Relaxed structures: W3S4Se2

In W3S4Se2, a fraction x of the Se atoms was replaced by Te. Every composition used one cell of 18 atoms with 4 of these sites, and the atoms and the lattice relaxed.

W3S4Se2 (Amm2), relaxed in rev-vdW-DF2 (VASP):
{"group": "Amm2", "cell": {"a": 19.531, "b": 3.212, "c": 5.561}, "sites": [["S", "4c", 0.2472, 0, 0.0001], ["S", "4c", 0.4073, 0, 0.0001], ["Se", "4c", 0.0882, 0, 0.6666], ["W", "2a", 0, 0, 0], ["W", "4c", 0.3272, 0, 0.6667]]}
